Computed properties of Li2AcGaSe3S (Cm)

This crystal was derived from Li2AcBS4 (I-42m) by replacing 75% of the S by Se in an ordered pattern, then replacing B by Ga.

We optimised the atoms and lattice with plane-wave r2SCAN in our DFT code, keeping the symmetry. For comparison we relaxed it with the hybrid HSE06 (VASP) and PBEsol (our DFT code).

Computing times, on virtual CPUs of a shared AMD EPYC server
Method | k-points | One run
r2SCAN (our DFT code) | 5×5×5 | 2.2 min on 1 CPU
PBEsol (our DFT code) | 5×5×5 | 90 s on 1 CPU
r2SCAN+D3(BJ)-ATM+SOC (our DFT code) | 5×5×5 | 3.4 min on 2 CPUs
SCAN+rVV10 (VASP) | 5×5×5 | not given
HSE06 (VASP) | 3×3×3 | not given
SCAN0 (VASP) | 3×3×3 | not given
One run is the wall time to compute the 8-atom cell from scratch, at fixed geometry with those k-points, plus any analysis of its bands, orbitals and charges, which differs between methods. Semilocal runs correct the energies, forces and stresses of HSE06 (VASP) and SCAN0 (VASP) for a coarse k-mesh, and a single run's time leaves them out.

Spin-orbit coupling is left out of the properties listed below, though the crystal holds Ac. The formation energy's elemental references include the S8 molecule. The HSE06 k-mesh is coarse, which can put its gap about 0.05 eV off.

The crystal is monoclinic (Cm). Its primitive cell in POSCAR format:
Li2AcGaSe3S
1.0
-3.4099 3.4099 3.9455
3.4039 -3.4039 3.9366
3.4754 3.4694 -3.9411
Li Ga Se S Ac
2 1 3 1 1
Direct
0.7346 0.2305 0.4841
0.2505 0.7464 0.5159
0.4983 0.5135 0
0.5351 0.5358 0.4034
0.1317 0.1324 0.5966
0.8731 0.4706 0
0.4722 0.8732 0
0.0044 0.9974 0

Band gap (eV): r2SCAN gives 2.39, HSE06 gives 2.89, PBEsol gives 1.89
Formation energy (eV/atom): r2SCAN gives −1.573, HSE06 gives −1.523, PBEsol gives −1.359
Volume per atom (Å³): r2SCAN gives 23.31, HSE06 gives 23.10, PBEsol gives 22.48
Mean static permittivity: r2SCAN gives 13.2, PBEsol gives 13.8
Bulk modulus (GPa): PBEsol gives 52
Harmonic-mean electron mass (m_e): r2SCAN gives 0.461, HSE06 gives 0.450, PBEsol gives 0.463

In r2SCAN the gap is direct; the valence edge is mainly Se p; the conduction edge is mainly Ac d and Ga s. SCAN0 typically makes a semiconductor's gap 0.7 eV too wide. The hybrid SCAN0 in the program VASP disagrees on the band gap, giving 3.90 eV.

At 0 K, r2SCAN finds no imaginary vibration at the zone centre.